Relaxed structures: PdAuAgSn2

In PdAuAgSn2, a fraction x of the Sn atoms was replaced by In. Every composition used one cell of 15 atoms with 6 of these sites, and the atoms and the lattice relaxed.

PdAuAgSn2 (P3m1), relaxed in HSE06:
{"group": "P3m1", "cell": {"a": 4.55, "c": 5.762}, "sites": [["Ag", "1a", 0, 0, 0.7992], ["Au", "1c", "2/3", "1/3", 0.026], ["Pd", "1c", "2/3", "1/3", 0.5131], ["Sn", "1a", 0, 0, 0.276], ["Sn", "1b", "1/3", "2/3", 0.6357]]}

PdAuAgSn2 (P3m1), relaxed in HISS:
{"group": "P3m1", "cell": {"a": 4.534, "c": 5.752}, "sites": [["Ag", "1a", 0, 0, 0.2004], ["Au", "1c", "2/3", "1/3", 0.9736], ["Pd", "1c", "2/3", "1/3", 0.4865], ["Sn", "1a", 0, 0, 0.723], ["Sn", "1b", "1/3", "2/3", 0.3664]]}

Pd3Au3Ag3InSn5 (R3), unstable to distortion according to a learned potential, relaxed in PBEsol (doubtful: the k-mesh, or the interpolation on it, may be too coarse):
{"group": "R3", "cell": {"a": 7.792, "c": 17.116}, "sites": [["Ag", "3a", 0, 0, 0.2638], ["Ag", "3a", 0, 0, 0.5991], ["Ag", "3a", 0, 0, 0.9336], ["Au", "9b", 0.0005, 0.6688, 0.0082], ["In", "3a", 0, 0, 0.0914], ["Pd", "9b", 0.001, 0.669, 0.5043], ["Sn", "3a", 0, 0, 0.4233], ["Sn", "3a", 0, 0, 0.7581], ["Sn", "9b", 0.0013, 0.3338, 0.881]]}

Pd3Au3Ag3InSn5 (R3), unstable to distortion according to a learned potential, relaxed in HSE06 (doubtful: the k-mesh, or the interpolation on it, may be too coarse):
{"group": "R3", "cell": {"a": 7.848, "c": 17.352}, "sites": [["Ag", "3a", 0, 0, 0.2651], ["Ag", "3a", 0, 0, 0.6002], ["Ag", "3a", 0, 0, 0.9339], ["Au", "9b", 0.0005, 0.6693, 0.0096], ["In", "3a", 0, 0, 0.0917], ["Pd", "9b", 0.0012, 0.6649, 0.1719], ["Sn", "3a", 0, 0, 0.4245], ["Sn", "3a", 0, 0, 0.7591], ["Sn", "9b", 0.0019, 0.3346, 0.8769]]}

Pd3Au3Ag3InSn5 (R3), unstable to distortion according to a learned potential, relaxed in HISS (doubtful: the k-mesh, or the interpolation on it, may be too coarse):
{"group": "R3", "cell": {"a": 7.823, "c": 17.304}, "sites": [["Ag", "3a", 0, 0, 0.2652], ["Ag", "3a", 0, 0, 0.6002], ["Ag", "3a", 0, 0, 0.9339], ["Au", "9b", 0.0028, 0.6667, 0.6765], ["In", "3a", 0, 0, 0.092], ["Pd", "9b", 0.0013, 0.6648, 0.172], ["Sn", "3a", 0, 0, 0.4248], ["Sn", "3a", 0, 0, 0.7594], ["Sn", "9b", 0.0021, 0.3347, 0.8763]]}

Pd3Au3Ag3In4Sn2 (R3), unstable to distortion according to a learned potential, relaxed in PBEsol (doubtful: the k-mesh, or the interpolation on it, may be too coarse):
{"group": "R3", "cell": {"a": 7.785, "c": 16.829}, "sites": [["Ag", "3a", 0, 0, 0.2637], ["Ag", "3a", 0, 0, 0.595], ["Ag", "3a", 0, 0, 0.9291], ["Au", "9b", 0.0017, 0.6673, 0.006], ["In", "3a", 0, 0, 0.425], ["In", "9b", 0.002, 0.3346, 0.2203], ["Pd", "9b", 0.0007, 0.6636, 0.5032], ["Sn", "3a", 0, 0, 0.0915], ["Sn", "3a", 0, 0, 0.7574]]}

Pd3Au3Ag3In4Sn2 (R3), unstable to distortion according to a learned potential, relaxed in HSE06 (doubtful: the k-mesh, or the interpolation on it, may be too coarse):
{"group": "R3", "cell": {"a": 7.844, "c": 17.058}, "sites": [["Ag", "3a", 0, 0, 0.2644], ["Ag", "3a", 0, 0, 0.5962], ["Ag", "3a", 0, 0, 0.9299], ["Au", "9b", 0.0015, 0.6677, 0.0069], ["In", "3a", 0, 0, 0.4254], ["In", "9b", 0.0024, 0.335, 0.2172], ["Pd", "9b", 0.0007, 0.6632, 0.5038], ["Sn", "3a", 0, 0, 0.0922], ["Sn", "3a", 0, 0, 0.7583]]}

Pd3Au3Ag3In4Sn2 (R3), unstable to distortion according to a learned potential, relaxed in HISS (doubtful: the k-mesh, or the interpolation on it, may be too coarse):
{"group": "R3", "cell": {"a": 7.813, "c": 17.034}, "sites": [["Ag", "3a", 0, 0, 0.2645], ["Ag", "3a", 0, 0, 0.5964], ["Ag", "3a", 0, 0, 0.93], ["Au", "9b", 0.0014, 0.6679, 0.0069], ["In", "3a", 0, 0, 0.4257], ["In", "9b", 0.0025, 0.335, 0.217], ["Pd", "9b", 0.0007, 0.6632, 0.5036], ["Sn", "3a", 0, 0, 0.0924], ["Sn", "3a", 0, 0, 0.7586]]}

Pd3Au3Ag3In5Sn (R3), unstable to distortion according to a learned potential, relaxed in PBEsol (doubtful: the k-mesh, or the interpolation on it, may be too coarse):
{"group": "R3", "cell": {"a": 7.785, "c": 16.75}, "sites": [["Ag", "3a", 0, 0, 0.2623], ["Ag", "3a", 0, 0, 0.5941], ["Ag", "3a", 0, 0, 0.9297], ["Au", "9b", 0.0004, 0.6656, 0.6726], ["In", "3a", 0, 0, 0.0916], ["In", "3a", 0, 0, 0.4244], ["In", "9b", 0.0008, 0.3355, 0.8876], ["Pd", "9b", 0.004, 0.6671, 0.5034], ["Sn", "3a", 0, 0, 0.7571]]}

Pd3Au3Ag3In5Sn (R3), unstable to distortion according to a learned potential, relaxed in HSE06 (doubtful: the k-mesh, or the interpolation on it, may be too coarse):
{"group": "R3", "cell": {"a": 7.836, "c": 17.039}, "sites": [["Ag", "3a", 0, 0, 0.2634], ["Ag", "3a", 0, 0, 0.5952], ["Ag", "3a", 0, 0, 0.9304], ["Au", "9b", 0, 0.6677, 0.0069], ["In", "3a", 0, 0, 0.0919], ["In", "3a", 0, 0, 0.425], ["In", "9b", 0.001, 0.336, 0.8846], ["Pd", "9b", 0.0046, 0.6672, 0.504], ["Sn", "3a", 0, 0, 0.7578]]}

Pd3Au3Ag3In5Sn (R3), unstable to distortion according to a learned potential, relaxed in HISS (doubtful: the k-mesh, or the interpolation on it, may be too coarse):
{"group": "R3", "cell": {"a": 7.802, "c": 17.035}, "sites": [["Ag", "3a", 0, 0, 0.2638], ["Ag", "3a", 0, 0, 0.5954], ["Ag", "3a", 0, 0, 0.9306], ["Au", "9b", 0.001, 0.6669, 0.6735], ["In", "3a", 0, 0, 0.0922], ["In", "3a", 0, 0, 0.4252], ["In", "9b", 0.0012, 0.3361, 0.8845], ["Pd", "9b", 0.0046, 0.6674, 0.5037], ["Sn", "3a", 0, 0, 0.758]]}

PdAuAgIn2 (P3m1), relaxed in r2SCAN (doubtful: the k-mesh, or the interpolation on it, may be too coarse):
{"group": "P3m1", "cell": {"a": 4.536, "c": 5.611}, "sites": [["Ag", "1a", 0, 0, 0.2095], ["Au", "1c", "2/3", "1/3", 0.981], ["In", "1a", 0, 0, 0.7229], ["In", "1b", "1/3", "2/3", 0.348], ["Pd", "1c", "2/3", "1/3", 0.4885]]}

PdAuAgIn2 (P3m1), relaxed in PBEsol (doubtful: the k-mesh, or the interpolation on it, may be too coarse):
{"group": "P3m1", "cell": {"a": 4.504, "c": 5.556}, "sites": [["Ag", "1a", 0, 0, 0.7877], ["Au", "1c", "2/3", "1/3", 0.0172], ["In", "1a", 0, 0, 0.2755], ["In", "1b", "1/3", "2/3", 0.659], ["Pd", "1c", "2/3", "1/3", 0.5106]]}

PdAuAgIn2 (P3m1), relaxed in HSE06 (doubtful: the k-mesh, or the interpolation on it, may be too coarse):
{"group": "P3m1", "cell": {"a": 4.546, "c": 5.631}, "sites": [["Ag", "1a", 0, 0, 0.7906], ["Au", "1c", "2/3", "1/3", 0.0192], ["In", "1a", 0, 0, 0.2779], ["In", "1b", "1/3", "2/3", 0.6498], ["Pd", "1c", "2/3", "1/3", 0.5124]]}

PdAuAgIn2 (P3m1), relaxed in HISS (doubtful: the k-mesh, or the interpolation on it, may be too coarse):
{"group": "P3m1", "cell": {"a": 4.525, "c": 5.638}, "sites": [["Ag", "1a", 0, 0, 0.7916], ["Au", "1c", "2/3", "1/3", 0.0193], ["In", "1a", 0, 0, 0.2789], ["In", "1b", "1/3", "2/3", 0.6481], ["Pd", "1c", "2/3", "1/3", 0.5121]]}
